Pt4S4SeTe3 (R3m)

Pt4S4SeTe3 was built from Sn4S4SeTe3 (R3m; itself made from SnS2 by substitution) by replacing Sn by Pt.

How was it computed?
The geometry is from PBEsol (VASP, 500 eV cutoff) under symmetry constraints. Single-point runs followed with rSCAN (VASP). Values from the machine-learned potential PET-MAD-S 1.6 follow a separate relaxation.

Computing times, on virtual CPUs of a shared server
Method | k-points | One run
PBEsol (VASP) | 5×5×5 | 3 min on 2 CPUs
rSCAN (VASP) | 5×5×5 | 4.8 min on 2 CPUs
PET-MAD-S 1.6 | n/a | under 1 s on 1 CPU
One run is the wall time to compute the 12-atom cell from scratch, at fixed geometry with those k-points, plus any analysis of its bands, orbitals and charges, which differs between methods.

Spin-orbit coupling is left out of the properties listed below, though the crystal holds Pt and Te. The formation energy's elemental references include the S8 molecule. In PBEsol, the valence edge lies off the points of symmetry and was only roughly located, which at times puts the hole mass 10% or more off.

Where are the atoms?
data_Pt4S4SeTe3
_symmetry_space_group_name_H-M 'R3m'
_symmetry_Int_Tables_number 160
_cell_length_a 7.346
_cell_length_b 7.346
_cell_length_c 18.466
_cell_angle_alpha 90
_cell_angle_beta 90
_cell_angle_gamma 120
loop_
_atom_site_label
_atom_site_fract_x
_atom_site_fract_y
_atom_site_fract_z
S1 0.0392 0.5196 0.1296
S2 0 0 0.6028
Se1 0 0 0.1386
Pt1 0.1731 0.3462 0.2053
Pt2 0 0 0.3819
Te1 0.3222 0.1611 0.2906

What is known of its stability?
At 0 K, PET-MAD-S 1.6 finds no imaginary vibration at the zone centre.

What does the calculation predict?
Property | PBEsol | PET-MAD-S 1.6 | rSCAN
Band gap (eV) | 0.56 | n/a | 0.74
Formation energy (eV/atom) | −0.376 | −0.447 | n/a
Volume per atom (Å³) | 23.97 | 24.34 | n/a
Bulk modulus (GPa) | n/a | 47 | n/a
Harmonic-mean electron mass (m_e) | 0.345 | n/a | 0.374
Harmonic-mean hole mass (m_e) | 1.39 | n/a | 1.14

In PBEsol the gap is indirect; the valence edge is mainly S p and Te p.